Relaxed structures: Cu3Ga3SiSe8

In Cu3Ga3SiSe8, every Ga atom was replaced by Al, Sc or In. Each began in the structure of Cu3Ga3SiSe8, and the atoms and the lattice relaxed within its symmetry.

Cu3Ga3SiSe8 (P-4), relaxed in optPBE-vdW (VASP):
{"group": "P-4", "cell": {"a": 5.699, "c": 10.879}, "sites": [["Cu", "1a", 0, 0, 0], ["Cu", "2g", 0, 0.5, 0.2634], ["Ga", "1c", 0.5, 0.5, 0], ["Ga", "2g", 0, 0.5, 0.7415], ["Se", "4h", 0.2452, 0.7478, 0.1302], ["Se", "4h", 0.25, 0.2504, 0.3917], ["Si", "1b", 0, 0, 0.5]]}

Cu3Ga3SiSe8 (P-4), relaxed in r2SCAN+SOC (our DFT code):
{"group": "P-4", "cell": {"a": 5.609, "c": 10.697}, "sites": [["Cu", "1a", 0, 0, 0], ["Cu", "2g", 0, 0.5, 0.2612], ["Ga", "1c", 0.5, 0.5, 0], ["Ga", "2g", 0, 0.5, 0.7419], ["Se", "4h", 0.2468, 0.7483, 0.1297], ["Se", "4h", 0.2481, 0.249, 0.3895], ["Si", "1b", 0, 0, 0.5]]}

Cu3Al3SiSe8 (P-4), relaxed in optPBE-vdW (VASP):
{"group": "P-4", "cell": {"a": 5.679, "c": 10.806}, "sites": [["Al", "1c", 0.5, 0.5, 0], ["Al", "2g", 0, 0.5, 0.742], ["Cu", "1a", 0, 0, 0], ["Cu", "2g", 0, 0.5, 0.2617], ["Se", "4h", 0.2468, 0.7476, 0.6107], ["Se", "4h", 0.2517, 0.254, 0.8704], ["Si", "1b", 0, 0, 0.5]]}

Cu3Al3SiSe8 (P-4), relaxed in r2SCAN+SOC (our DFT code):
{"group": "P-4", "cell": {"a": 5.599, "c": 10.676}, "sites": [["Al", "1c", 0.5, 0.5, 0], ["Al", "2g", 0, 0.5, 0.7422], ["Cu", "1a", 0, 0, 0], ["Cu", "2g", 0, 0.5, 0.2602], ["Se", "4h", 0.2462, 0.751, 0.6121], ["Se", "4h", 0.2515, 0.253, 0.8707], ["Si", "1b", 0, 0, 0.5]]}

Cu3Sc3SiSe8 (P-4), relaxed in optPBE-vdW (VASP):
{"group": "P-4", "cell": {"a": 5.817, "c": 11.284}, "sites": [["Cu", "1a", 0, 0, 0], ["Cu", "2g", 0, 0.5, 0.2639], ["Sc", "1c", 0.5, 0.5, 0], ["Sc", "2g", 0, 0.5, 0.737], ["Se", "4h", 0.2334, 0.254, 0.3954], ["Se", "4h", 0.2346, 0.7483, 0.1321], ["Si", "1b", 0, 0, 0.5]]}

Cu3Sc3SiSe8 (P-4), relaxed in r2SCAN+SOC (our DFT code):
{"group": "P-4", "cell": {"a": 5.762, "c": 11.126}, "sites": [["Cu", "1a", 0, 0, 0], ["Cu", "2g", 0, 0.5, 0.2626], ["Sc", "1c", 0.5, 0.5, 0], ["Sc", "2g", 0, 0.5, 0.7368], ["Se", "4h", 0.2283, 0.2536, 0.3941], ["Se", "4h", 0.2315, 0.7486, 0.1318], ["Si", "1b", 0, 0, 0.5]]}

Cu3In3SiSe8 (P-4), relaxed in HSE06 (our DFT code):
{"group": "P-4", "cell": {"a": 5.833, "c": 11.055}, "sites": [["Cu", "1a", 0, 0, 0], ["Cu", "2g", 0, 0.5, 0.2657], ["In", "1c", 0.5, 0.5, 0], ["In", "2g", 0, 0.5, 0.7349], ["Se", "4h", 0.2292, 0.7479, 0.1328], ["Se", "4h", 0.2297, 0.2527, 0.3979], ["Si", "1b", 0, 0, 0.5]]}

Cu3In3SiSe8 (P-4), relaxed in PBEsol (our DFT code):
{"group": "P-4", "cell": {"a": 5.746, "c": 10.949}, "sites": [["Cu", "1a", 0, 0, 0], ["Cu", "2g", 0, 0.5, 0.2677], ["In", "1c", 0.5, 0.5, 0], ["In", "2g", 0, 0.5, 0.7355], ["Se", "4h", 0.2171, 0.7473, 0.1329], ["Se", "4h", 0.2328, 0.2643, 0.3994], ["Si", "1b", 0, 0, 0.5]]}

Cu3In3SiSe8 (P-4), relaxed in r2SCAN (our DFT code):
{"group": "P-4", "cell": {"a": 5.798, "c": 11.042}, "sites": [["Cu", "1a", 0, 0, 0], ["Cu", "2g", 0, 0.5, 0.2657], ["In", "1c", 0.5, 0.5, 0], ["In", "2g", 0, 0.5, 0.7355], ["Se", "4h", 0.2226, 0.7477, 0.1324], ["Se", "4h", 0.229, 0.258, 0.3974], ["Si", "1b", 0, 0, 0.5]]}

Cu3In3SiSe8 (P-4), relaxed in optPBE-vdW (VASP):
{"group": "P-4", "cell": {"a": 5.882, "c": 11.231}, "sites": [["Cu", "1a", 0, 0, 0], ["Cu", "2g", 0, 0.5, 0.2683], ["In", "1c", 0.5, 0.5, 0], ["In", "2g", 0, 0.5, 0.7356], ["Se", "4h", 0.2208, 0.747, 0.133], ["Se", "4h", 0.2319, 0.2594, 0.3997], ["Si", "1b", 0, 0, 0.5]]}

Cu3In3SiSe8 (P-4), relaxed in r2SCAN+SOC (our DFT code):
{"group": "P-4", "cell": {"a": 5.797, "c": 11.042}, "sites": [["Cu", "1a", 0, 0, 0], ["Cu", "2g", 0, 0.5, 0.2657], ["In", "1c", 0.5, 0.5, 0], ["In", "2g", 0, 0.5, 0.7355], ["Se", "4h", 0.2227, 0.7477, 0.1324], ["Se", "4h", 0.2291, 0.258, 0.3973], ["Si", "1b", 0, 0, 0.5]]}

Cu3In3SiSe8 (P-4), held on the lattice of Cu3Ga3SiSe8, relaxed in HSE06 (our DFT code):
{"group": "P-4", "cell": {"a": 5.657, "c": 10.677}, "sites": [["Cu", "1a", 0, 0, 0], ["Cu", "2g", 0, 0.5, 0.271], ["In", "1c", 0.5, 0.5, 0], ["In", "2g", 0, 0.5, 0.7338], ["Se", "4h", 0.2221, 0.7471, 0.1342], ["Se", "4h", 0.2397, 0.2637, 0.4035], ["Si", "1b", 0, 0, 0.5]]}

Cu3In3SiSe8 (P-4), held on the lattice of Cu3Ga3SiSe8, relaxed in PBEsol (our DFT code):
{"group": "P-4", "cell": {"a": 5.557, "c": 10.657}, "sites": [["Cu", "1a", 0, 0, 0], ["Cu", "2g", 0, 0.5, 0.2747], ["In", "1c", 0.5, 0.5, 0], ["In", "2g", 0, 0.5, 0.7355], ["Se", "4h", 0.211, 0.7451, 0.1346], ["Se", "4h", 0.2459, 0.2734, 0.4054], ["Si", "1b", 0, 0, 0.5]]}

Cu3In3SiSe8 (P-4), held on the lattice of Cu3Ga3SiSe8, relaxed in r2SCAN (our DFT code):
{"group": "P-4", "cell": {"a": 5.608, "c": 10.698}, "sites": [["Cu", "1a", 0, 0, 0], ["Cu", "2g", 0, 0.5, 0.2714], ["In", "1c", 0.5, 0.5, 0], ["In", "2g", 0, 0.5, 0.7349], ["Se", "4h", 0.2164, 0.7465, 0.1339], ["Se", "4h", 0.2403, 0.2681, 0.403], ["Si", "1b", 0, 0, 0.5]]}

Cu3In3SiSe8 (P-4), held on the lattice of Cu3Ga3SiSe8, relaxed in optPBE-vdW (VASP):
{"group": "P-4", "cell": {"a": 5.7, "c": 10.88}, "sites": [["Cu", "1a", 0, 0, 0], ["Cu", "2g", 0, 0.5, 0.2739], ["In", "1c", 0.5, 0.5, 0], ["In", "2g", 0, 0.5, 0.7357], ["Se", "4h", 0.2149, 0.7453, 0.1344], ["Se", "4h", 0.243, 0.268, 0.4046], ["Si", "1b", 0, 0, 0.5]]}

Cu3In3SiSe8 (P-4), held on the lattice of Cu3Ga3SiSe8, relaxed in r2SCAN+SOC (our DFT code):
{"group": "P-4", "cell": {"a": 5.608, "c": 10.699}, "sites": [["Cu", "1a", 0, 0, 0], ["Cu", "2g", 0, 0.5, 0.2714], ["In", "1c", 0.5, 0.5, 0], ["In", "2g", 0, 0.5, 0.7349], ["Se", "4h", 0.2165, 0.7465, 0.1339], ["Se", "4h", 0.2403, 0.2681, 0.4029], ["Si", "1b", 0, 0, 0.5]]}
